KZnSb (P4/nmm)

KZnSb was modelled from KCdSb (P4/nmm) by replacing Cd by Zn.

PBEsol: plane-wave DFT (VASP), gave the structure
PET-OMAD-S: machine-learned potential, relaxed for itself
LDA: plane-wave DFT (GPAW), relaxed for itself

Computing times, on virtual CPUs of a shared Intel Xeon server
Method | k-points | One run
PBEsol (VASP) | 8×8×5 | not given
LDA (GPAW) | 8×8×5 | 6.2 min on 2 CPUs
r2SCAN (VASP) | 8×8×5 | not given
HSE06 (VASP) | 5×5×3 | not given
PET-OMAD-S | n/a | under 1 s on 1 CPU
One run is the wall time to compute the 6-atom cell from scratch, at fixed geometry with those k-points, plus any analysis of its bands, orbitals and charges, which differs between methods.

The thermal expansion is from quasi-harmonic theory to first order, for the perfect crystal. Against 85 measured crystals, PBEsol's mean coefficient was typically 8% off in insulators and 12% in metals, mostly too low, and one time in ten a quarter off or more. The phonons were computed in supercells, with k-meshes of their own. The learned potential's expansion is only a rough guide: typically 10% off PBEsol's, and at times a third or more. Against 17 measured crystals, PBEsol was typically 15% off along one axis, and one time in ten a third off or more. The c axis is each cell's own axis of highest symmetry.

The crystal is tetragonal (P4/nmm). Its primitive cell in POSCAR format:
KZnSb
1.0
4.5887 0 0
0 4.5887 0
0 0 8.002
K Zn Sb
2 2 2
Direct
0 0.5 0.337
0.5 0 0.663
0 0 0
0.5 0.5 0
0 0.5 0.8064
0.5 0 0.1936

Formation energy (eV/atom): PBEsol gives −0.344, PET-OMAD-S gives −0.353, LDA gives −0.378
Volume per atom (Å³): PBEsol gives 28.08, PET-OMAD-S gives 27.90, LDA gives 26.39
Mean linear thermal expansion coefficient at 300 K (10⁻⁶/K): PBEsol gives 24.9, PET-OMAD-S gives 30.6
Thermal expansion coefficient across the c axis at 300 K (10⁻⁶/K): PBEsol gives 22.2, PET-OMAD-S gives 13.6

It has no band gap in PBEsol.

A sample of this composition has been made, with a cell that fits P63/mmc (quoted by Owens-Baird et al., 2020).

At 0 K, PBEsol finds no imaginary vibration at the zone centre.